Computed properties of AuInSe2 (I4/mcm)

This crystal was modelled from TlGaSe2 (I4/mcm) by replacing Ga by In, then replacing Tl by Au.

How was it computed?
The geometry is from r2SCAN (VASP, 520 eV cutoff) under symmetry constraints. Single-point runs followed with all-electron LDA (VWN) (FLEUR). Values from LDA (VASP) and the machine-learned potential PET-OMAD-S follow a separate relaxation.

Computing times, on virtual CPUs of a shared server
Method | k-points | One run
r2SCAN (VASP) | 7×7×7 | not given
r2SCAN (GPAW) | 7×7×7 | 2.2 min on 8 CPUs
LDA (VASP) | 7×7×7 | not given
SCAN (VASP) | 7×7×7 | not given
PET-OMAD-S | n/a | under 1 s on 1 CPU
One run is the wall time to compute the 8-atom cell from scratch, at fixed geometry with those k-points, plus any analysis of its bands, orbitals and charges, which differs between methods.

A machine-learned potential finds that this structure, once disturbed, distorts and gains at least 248 meV per atom. The density of states is a broadened average over interpolated bands, and can be 20% or more from the value at the Fermi level itself. The orbitals' densities at the program's own Fermi level add up to more than the r2SCAN density of states. Two such values in three are over 10% too low, and some by half.

What does the calculation predict?
Method | Formation energy (eV/atom) | Volume per atom (Å³) | Density of states at E_F (states/eV per atom)
r2SCAN | −0.065 | 23.49 | 0.12
LDA | 0.058 | 21.21 | 0.28
PET-OMAD-S | 0.060 | 21.67 | n/a
LDA (VWN) | n/a | n/a | 0.22

It has no band gap in r2SCAN, and the states at the Fermi level are mainly Se p and Au d.

What is known of its stability?
At 0 K, PET-OMAD-S finds it unstable, with imaginary vibration at the zone centre (down to 95i cm⁻¹).

Where are the atoms?
The crystal is tetragonal (I4/mcm). Its primitive cell in POSCAR format:
AuInSe2
1.0
-3.7649 3.7649 3.3149
3.7649 -3.7649 3.3149
3.7649 3.7649 -3.3149
In Se Au
2 4 2
Direct
0.25 0.75 0.5
0.75 0.25 0.5
0.8102 0.6898 0.5
0.3102 0.8102 0.1205
0.1898 0.3102 0.5
0.6898 0.1898 0.8795
0.25 0.25 0
0.75 0.75 0